AuGaSe2 (I-42d)

AuGaSe2 was built from CuGaSe2 (I-42d) by replacing Cu by Au.

Structure relaxed by r2SCAN in our DFT code. Also run on that structure: the hybrid HSE06 (our DFT code). Relaxed separately: PBEsol (our DFT code) and the machine-learned potential PET-MAD-S 1.6.

Computing times, on virtual CPUs of a shared AMD EPYC server
Method | k-points | One run
r2SCAN (our DFT code) | 6×6×6 | 85 s on 1 CPU
PBEsol (our DFT code) | 6×6×6 | 52 s on 1 CPU
MS-PBEl (VASP) | 6×6×6 | not given
r2SCAN+D3(BJ)-ATM (our DFT code) | 6×6×6 | 49 s on 1 CPU
HSE06 (our DFT code) | 3×3×3 | 90 s on 1 CPU
HISS (our DFT code) | 3×3×3 | 90 s on 1 CPU
PET-MAD-S 1.6 | n/a | under 1 s on 1 CPU
One run is the wall time to compute the 8-atom cell from scratch, at fixed geometry with those k-points, plus any analysis of its bands, orbitals and charges, which differs between methods.

A machine-learned potential finds that this structure, once disturbed, distorts and gains at least 46 meV per atom.

Method | Band gap (eV) | Formation energy (eV/atom) | Volume per atom (Å³) | Highest TO phonon at Γ (cm⁻¹)
r2SCAN | 0.00 | −0.381 | 24.54 | n/a
HSE06 | 0.23 | n/a | n/a | n/a
PBEsol | 0.00 | −0.290 | 24.16 | 233
PET-MAD-S 1.6 | n/a | −0.373 | 24.33 | 236

It has no band gap in r2SCAN. The hybrid HISS in our DFT code disagrees on the band gap, giving 0.59 eV.

At 0 K, PBEsol finds a vibration that is very soft or unstable.

data_AuGaSe2
_symmetry_space_group_name_H-M 'I-42d'
_symmetry_Int_Tables_number 122
_cell_length_a 5.914
_cell_length_b 5.914
_cell_length_c 11.224
_cell_angle_alpha 90
_cell_angle_beta 90
_cell_angle_gamma 90
loop_
_atom_site_label
_atom_site_fract_x
_atom_site_fract_y
_atom_site_fract_z
Au1 0 0 0
Ga1 0 0 0.5
Se1 0.25 0.2257 0.375

Ga has 4 Se at 2.44 Å; Au has 4 Se at 2.61 Å.